Ba2SeSO6 (Pm)

Ba2SeSO6 was derived from PbSO3 (P21/m) by replacing Pb by Ba, then replacing 50% of the S by Se in an ordered pattern.

VASP relaxed the cell in PBEsol, with PBE PAW potentials (O, S, Se, Ba_sv_GW), a 520 eV cutoff, Gaussian smearing of 0.02 eV. That geometry also served for the hybrid HSE06@PBE (GPAW). A copy was also relaxed with the machine-learned potential MACE-MPA-0+D3(BJ).

Computing times, on virtual CPUs of a shared server
Method | k-points | One run
PBEsol (VASP) | 5×5×4 | not given
r2SCAN (GPAW) | 5×5×4 | 8.1 min on 6 CPUs
HSE06@PBE (GPAW) | 3×3×2 | 2.8 min on 2 CPUs
MACE-MPA-0+D3(BJ) | n/a | under 1 s on 1 CPU
One run is the wall time to compute the 10-atom cell from scratch, at fixed geometry with those k-points, plus any analysis of its bands, orbitals and charges, which differs between methods.

The HSE06@PBE k-mesh misses a band edge, which was reached by a step of 0.38 eV along the PBEsol bands. The formation energy's elemental references include the S8 molecule.

data_Ba2SeSO6
_symmetry_space_group_name_H-M 'Pm'
_symmetry_Int_Tables_number 6
_cell_length_a 4.642
_cell_length_b 5.532
_cell_length_c 6.689
_cell_angle_alpha 90
_cell_angle_beta 106.63
_cell_angle_gamma 90
loop_
_atom_site_label
_atom_site_fract_x
_atom_site_fract_y
_atom_site_fract_z
O1 0.1725 0.2205 0.3138
O2 0.8154 0.2618 0.6726
O3 0.7231 0 0.1238
O4 0.3107 0.5 0.8806
Se1 0.9266 0.5 0.8413
S1 0.0677 0 0.1698
Ba1 0.3398 0 0.7211
Ba2 0.6563 0.5 0.2907

At 0 K, PBEsol finds no imaginary vibration at the zone centre.

Property | PBEsol | HSE06@PBE | MACE-MPA-0+D3(BJ)
Band gap (eV) | 3.69 | 5.15 | n/a
Formation energy (eV/atom) | −2.160 | n/a | −2.293
Volume per atom (Å³) | 16.46 | n/a | 17.23
Mean static permittivity | 9.7 | n/a | n/a

In PBEsol the gap is nearly direct; the valence edge is mainly O p and S p; the conduction edge is mainly Se p and O p.